Crystal record: Sn6Ge3Si5 (R3m)

The starting structure is that of Si (Fd-3m), with 3/7 of the Si replaced by Sn and 3/14 of the Si replaced by Ge in one ordered arrangement.

How was it computed?
r2SCAN: meta-GGA DFT (VASP), gave the structure
PET-OMAD-S: machine-learned potential, relaxed for itself

Computing times, on virtual CPUs of a shared Intel Xeon server
Method | k-points | One run
r2SCAN (VASP) | 9×9×9 | 7.8 min on 16 CPUs
mBEEF (VASP) | 9×9×9 | 7.7 min on 16 CPUs
PET-OMAD-S | n/a | under 1 s on 1 CPU
One run is the wall time to compute the 14-atom cell from scratch, at fixed geometry with those k-points, plus any analysis of its bands, orbitals and charges, which differs between methods.

What does the calculation predict?
Formation energy (eV/atom): r2SCAN gives 0.138, PET-OMAD-S gives 0.118
Volume per atom (Å³): r2SCAN gives 26.76, PET-OMAD-S gives 26.43
Bulk modulus (GPa): PET-OMAD-S gives 56

It has no band gap in r2SCAN.

What is known of its stability?
At 0 K, PET-OMAD-S finds no imaginary vibration in a supercell of 56 atoms. In r2SCAN it is unstable against its elements.

Where are the atoms?
The crystal is trigonal (R3m). Its primitive cell in POSCAR format:
Sn6Ge3Si5
1.0
2.1113 3.6569 0
-2.1113 3.6569 0
0 -2.4379 24.2631
Si Ge Sn
5 3 6
Direct
0.6428 0.6428 0.9285
0.9333 0.9333 0.7999
0.2188 0.2188 0.6564
0.1005 0.1005 0.3016
0.391 0.391 0.1729
0.9664 0.9664 0.8993
0.0674 0.0674 0.2021
0.3581 0.3581 0.0743
0.2546 0.2546 0.7638
0.54 0.54 0.6201
0.818 0.818 0.4539
0.5013 0.5013 0.5039
0.7792 0.7792 0.3377
0.6786 0.6786 0.0357